Relaxed structures: Cu2WS2Se2

Sheets with different numbers of (100) layers were taken from layered Cu2WS2Se2, stacked as in the bulk. Indices refer to the conventional cell of the ordered crystal (P2). On the tetragonal axes of the simpler crystal in which S and Se aren't told apart, (100) is of the type {001}. Each sheet stands free in vacuum, and its atoms and in-plane lattice relaxed.

A sheet of Cu2WS2Se2 (P2), 1 layer, relaxed in PBE+D3(BJ) (GPAW):
7
Lattice="5.4608 0 0 0 5.46 0 0 0 15.8759" pbc="T T F"
Se 4.135 4.132 6.482
S 1.304 1.302 6.65
W 0.01 0 7.938
Cu 2.72 0 7.938
Cu 0.046 2.73 7.938
S 1.304 4.158 9.226
Se 4.135 1.328 9.394

A sheet of Cu2WS2Se2 (P2), 2 layers, relaxed in PBE+D3(BJ) (GPAW):
14
Lattice="5.452 0 0 0 5.4544 0 0 0 21.1208" pbc="T T F"
Se 4.125 4.125 6.463
S 1.311 1.311 6.63
W 0.009 0.009 7.906
Cu 0.053 2.736 7.929
Cu 2.713 5.453 7.927
S 1.293 4.17 9.218
Se 4.125 1.334 9.362
Se 4.125 4.048 11.759
S 1.293 1.212 11.903
Cu 0.053 2.646 13.192
W 0.009 5.373 13.215
Cu 2.713 5.384 13.194
S 1.311 4.07 14.491
Se 4.125 1.257 14.658
